Relaxed structures: V7Si

In V7Si, every V atom was replaced by Nb or Hf. Each began in the structure of V7Si, and the atoms and the lattice relaxed within its symmetry.

V7Si (I4/mmm), relaxed in PBEsol (VASP):
{"group": "I4/mmm", "cell": {"a": 4.182, "c": 11.747}, "sites": [["Si", "2b", 0, 0, 0.5], ["V", "2a", 0, 0, 0], ["V", "4e", 0, 0, 0.2522], ["V", "8g", 0, 0.5, 0.128]]}

V7Si (I4/mmm), relaxed in LDA (GPAW):
{"group": "I4/mmm", "cell": {"a": 4.144, "c": 11.637}, "sites": [["Si", "2b", 0, 0, 0.5], ["V", "2a", 0, 0, 0], ["V", "4e", 0, 0, 0.2526], ["V", "8g", 0, 0.5, 0.1282]]}

V7Si (I4/mmm), relaxed in LAK (VASP):
{"group": "I4/mmm", "cell": {"a": 4.268, "c": 12.008}, "sites": [["Si", "2b", 0, 0, 0.5], ["V", "2a", 0, 0, 0], ["V", "4e", 0, 0, 0.2507], ["V", "8g", 0, 0.5, 0.1271]]}

Nb7Si (I4/mmm), relaxed in PBEsol (VASP):
{"group": "I4/mmm", "cell": {"a": 4.601, "c": 12.808}, "sites": [["Nb", "2a", 0, 0, 0], ["Nb", "4e", 0, 0, 0.2519], ["Nb", "8g", 0, 0.5, 0.1251], ["Si", "2b", 0, 0, 0.5]]}

Nb7Si (I4/mmm), relaxed in LDA (GPAW):
{"group": "I4/mmm", "cell": {"a": 4.564, "c": 12.689}, "sites": [["Nb", "2a", 0, 0, 0], ["Nb", "4e", 0, 0, 0.2522], ["Nb", "8g", 0, 0.5, 0.1253], ["Si", "2b", 0, 0, 0.5]]}

Nb7Si (I4/mmm), relaxed in LAK (VASP):
{"group": "I4/mmm", "cell": {"a": 4.707, "c": 13.177}, "sites": [["Nb", "2a", 0, 0, 0], ["Nb", "4e", 0, 0, 0.2509], ["Nb", "8g", 0, 0.5, 0.1242], ["Si", "2b", 0, 0, 0.5]]}

Hf7Si (I4/mmm), unstable to distortion according to a learned potential, relaxed in PBEsol (VASP):
{"group": "I4/mmm", "cell": {"a": 5.082, "c": 12.531}, "sites": [["Hf", "2a", 0, 0, 0], ["Hf", "4e", 0, 0, 0.2448], ["Hf", "8g", 0, 0.5, 0.1184], ["Si", "2b", 0, 0, 0.5]]}

Hf7Si (I4/mmm), unstable to distortion according to a learned potential, relaxed in LDA (GPAW):
{"group": "I4/mmm", "cell": {"a": 5.04, "c": 12.381}, "sites": [["Hf", "2a", 0, 0, 0], ["Hf", "4e", 0, 0, 0.245], ["Hf", "8g", 0, 0.5, 0.1186], ["Si", "2b", 0, 0, 0.5]]}

Hf7Si (I4/mmm), unstable to distortion according to a learned potential, relaxed in LAK (VASP):
{"group": "I4/mmm", "cell": {"a": 5.063, "c": 13.63}, "sites": [["Hf", "2a", 0, 0, 0], ["Hf", "4e", 0, 0, 0.246], ["Hf", "8g", 0, 0.5, 0.1132], ["Si", "2b", 0, 0, 0.5]]}

Nb7Si (I4/mmm), held on the lattice of V7Si, relaxed in r2SCAN (VASP):
{"group": "I4/mmm", "cell": {"a": 4.218, "c": 11.828}, "sites": [["Nb", "2a", 0, 0, 0], ["Nb", "4e", 0, 0, 0.2525], ["Nb", "8g", 0, 0.5, 0.1247], ["Si", "2b", 0, 0, 0.5]]}

Nb7Si (I4/mmm), held on the lattice of V7Si, relaxed in PBEsol (VASP):
{"group": "I4/mmm", "cell": {"a": 4.182, "c": 11.746}, "sites": [["Nb", "2a", 0, 0, 0], ["Nb", "4e", 0, 0, 0.252], ["Nb", "8g", 0, 0.5, 0.1248], ["Si", "2b", 0, 0, 0.5]]}

Nb7Si (I4/mmm), held on the lattice of V7Si, relaxed in LDA (GPAW):
{"group": "I4/mmm", "cell": {"a": 4.143, "c": 11.642}, "sites": [["Nb", "2a", 0, 0, 0], ["Nb", "4e", 0, 0, 0.2518], ["Nb", "8g", 0, 0.5, 0.1252], ["Si", "2b", 0, 0, 0.5]]}

Nb7Si (I4/mmm), held on the lattice of V7Si, relaxed in LAK (VASP):
{"group": "I4/mmm", "cell": {"a": 4.267, "c": 12.006}, "sites": [["Nb", "2a", 0, 0, 0], ["Nb", "4e", 0, 0, 0.2526], ["Nb", "8g", 0, 0.5, 0.1244], ["Si", "2b", 0, 0, 0.5]]}
